Relaxed structures: GeC

In GeC, a fraction x of the Ge atoms was replaced by Sn. Every composition used one cell of 8 atoms with 4 of these sites, and the atoms and the lattice relaxed.

GeC (R-3m), relaxed in PBE (GPAW):
{"group": "R-3m", "cell": {"a": 3.261, "c": 16.547}, "sites": [["C", "6c", 0, 0, 0.0473], ["Ge", "6c", 0, 0, 0.4249]]}

SnGe3C4 (Pm), relaxed in PBE (GPAW):
{"group": "Pm", "cell": {"a": 5.791, "b": 3.339, "c": 6.01, "beta": 108.77}, "sites": [["C", "1a", 0.0451, 0, 0.1412], ["C", "1a", 0.944, 0, 0.869], ["C", "1b", 0.466, 0.5, 0.865], ["C", "1b", 0.5489, 0.5, 0.1403], ["Ge", "1a", 0.4253, 0, 0.2739], ["Ge", "1a", 0.5796, 0, 0.7333], ["Ge", "1b", 0.9205, 0.5, 0.2616], ["Sn", "1b", 0.0707, 0.5, 0.7156]]}

SnGeC2 (P21/m), relaxed in PBE (GPAW):
{"group": "P2_1/m", "cell": {"a": 5.928, "b": 3.405, "c": 6.161, "beta": 108.69}, "sites": [["C", "2e", 0.2176, 0.25, 0.8649], ["C", "2e", 0.308, 0.25, 0.131], ["Ge", "2e", 0.3334, 0.75, 0.744], ["Sn", "2e", 0.1796, 0.75, 0.2841]]}

Sn3GeC4 (Pm), relaxed in PBE (GPAW):
{"group": "Pm", "cell": {"a": 6.063, "b": 3.494, "c": 6.339, "beta": 108.73}, "sites": [["C", "1a", 0.0573, 0, 0.1321], ["C", "1a", 0.9589, 0, 0.8752], ["C", "1b", 0.4562, 0.5, 0.8761], ["C", "1b", 0.5345, 0.5, 0.1336], ["Ge", "1a", 0.417, 0, 0.2556], ["Sn", "1a", 0.5731, 0, 0.7225], ["Sn", "1b", 0.077, 0.5, 0.7338], ["Sn", "1b", 0.9259, 0.5, 0.271]]}

SnC (C2/m), relaxed in PBE (GPAW):
{"group": "C2/m", "cell": {"a": 6.186, "b": 3.57, "c": 6.479, "beta": 108.47}, "sites": [["C", "4i", 0.0415, 0, 0.1254], ["Sn", "4i", 0.0784, 0.5, 0.7337]]}
